Ag2Sb2MnS6 (C2/m)

The starting structure is a calculated one from the Alexandria database (agm004585634).

Method
Our DFT code relaxed the cell in r2SCAN, with our DFT code's soft PAW datasets, plane waves to 500 eV, Gaussian smearing of 0.1 eV. A copy was also relaxed with the hybrid HSE06 (our DFT code) and PBEsol (our DFT code).

Computing times, on virtual CPUs of a shared AMD EPYC server
Method | k-points | One run
r2SCAN (our DFT code) | 6×6×5 | 1.8 min on 2 CPUs
PBEsol (our DFT code) | 6×6×5 | 2.3 min on 1 CPU
MS0 (VASP) | 6×6×5 | not given
r2SCAN+rVV10 (our DFT code) | 6×6×5 | 53 s on 2 CPUs
HSE06 (our DFT code) | 6×6×5 | 86 s on 12 CPUs
PBEsol+DMFT (w2dynamics) | 6×6×6 | not given
One run is the wall time to compute the 11-atom cell from scratch, at fixed geometry with those k-points, plus any analysis of its bands, orbitals and charges, which differs between methods. DMFT's k-points and times are for primitive cells, which can have fewer atoms, and one run covers its bands and all the iterations of its loop.

r2SCAN tends to overstate a metal's moments. The formation energy's elemental references include antiferromagnetic fcc Mn and the S8 molecule. HSE06 tends to make a metal's bands too wide and its moments too large, so a GGA is often nearer to measurement. Bulk Ag2Sb2MnS6 was computed with parallel spins. At its relaxed geometry under PBEsol, the lower of two antiparallel starts ends about 25 meV per magnetic atom higher, and no other order was tried. That test may not hold for r2SCAN, which finds much larger moments.

Properties
Formation energy (eV/atom): r2SCAN gives −0.373, HSE06 gives −0.312, PBEsol gives −0.271
Spin moment per atom (μB): r2SCAN gives 0.41, HSE06 gives 0.43, PBEsol gives 0.30
Volume per atom (Å³): r2SCAN gives 21.09, HSE06 gives 21.26, PBEsol gives 20.12
Bulk modulus (GPa): r2SCAN gives 56

It has no band gap in r2SCAN. It has none in HSE06 either. Dynamical mean-field theory (PBEsol+DMFT in w2dynamics; U = 6 eV and J = 0.76 eV on Mn d; a static U of 3 eV on S p and 2 eV on Sb p) describes the paramagnet at 600 K. Such results depend on U and J, and some true Mott insulators stay metals. The paramagnet is a metal whose carriers scatter off the localised d electrons of Mn, so no mass enhancement is given. It has unscreened d moments of up to 4.5 μB.

Stability
At 0 K, PBEsol finds almost no stiffness against one strain.

Structure
The crystal is monoclinic (C2/m). Its primitive cell in POSCAR format:
Ag2Sb2MnS6
1.0
3.271 -5.6232 0.0213
3.271 5.6232 0.0213
-2.3646 0 6.291
S Mn Ag Sb
6 1 2 2
Direct
0.2263 0.2263 0.2608
0.7737 0.7737 0.7392
0.0776 0.4098 0.7345
0.9224 0.5902 0.2655
0.5902 0.9224 0.2655
0.4098 0.0776 0.7345
0 0 0.5
0.8298 0.1702 0
0.1702 0.8298 0
0.667 0.333 0.5
0.333 0.667 0.5